Relaxed structures: NaLiNb2O6

Biaxial strain was applied to NaLiNb2O6 in the (0001) plane. Positive strain is tensile. Indices refer to the conventional cell of the ordered crystal (R3). The atoms and the rest of the lattice relaxed, so that the only stress is the imposed one.

NaLiNb2O6 (R3), +1.2% biaxial strain in the (0001) plane, relaxed in PBEsol (VASP):
{"group": "R3", "cell": {"a": 5.4, "c": 13.705}, "sites": [["Li", "3a", 0, 0, 0.7133], ["Na", "3a", 0, 0, 0.2395], ["Nb", "3a", 0, 0, 0.0017], ["Nb", "3a", 0, 0, 0.4984], ["O", "9b", 0.0028, 0.5998, 0.7659], ["O", "9b", 0.0097, 0.4305, 0.2686]]}

NaLiNb2O6 (R3), +2.4% biaxial strain in the (0001) plane, relaxed in PBEsol (VASP):
{"group": "R3", "cell": {"a": 5.464, "c": 13.624}, "sites": [["Li", "3a", 0, 0, 0.2879], ["Na", "3a", 0, 0, 0.759], ["Nb", "3a", 0, 0, 0.5017], ["Nb", "3a", 0, 0, 0.9987], ["O", "9b", 0.0779, 0.7425, 0.5676], ["O", "9b", 0.101, 0.3424, 0.0646]]}

NaLiNb2O6 (R3), +3.6% biaxial strain in the (0001) plane, relaxed in PBEsol (VASP):
{"group": "R3", "cell": {"a": 5.528, "c": 13.566}, "sites": [["Li", "3a", 0, 0, 0.2897], ["Na", "3a", 0, 0, 0.7579], ["Nb", "3a", 0, 0, 0.5018], ["Nb", "3a", 0, 0, 0.999], ["O", "9b", 0.0883, 0.7532, 0.5675], ["O", "9b", 0.1065, 0.342, 0.0642]]}

NaLiNb2O6 (R3), +3.6% biaxial strain in the (0001) plane, other dimensions held, relaxed in PBEsol (VASP):
{"group": "R3", "cell": {"a": 5.528, "c": 13.798}, "sites": [["Li", "3a", 0, 0, 0.2933], ["Na", "3a", 0, 0, 0.7595], ["Nb", "3a", 0, 0, 0.5019], ["Nb", "3a", 0, 0, 0.9988], ["O", "9b", 0.093, 0.7579, 0.5667], ["O", "9b", 0.1099, 0.3418, 0.0633]]}
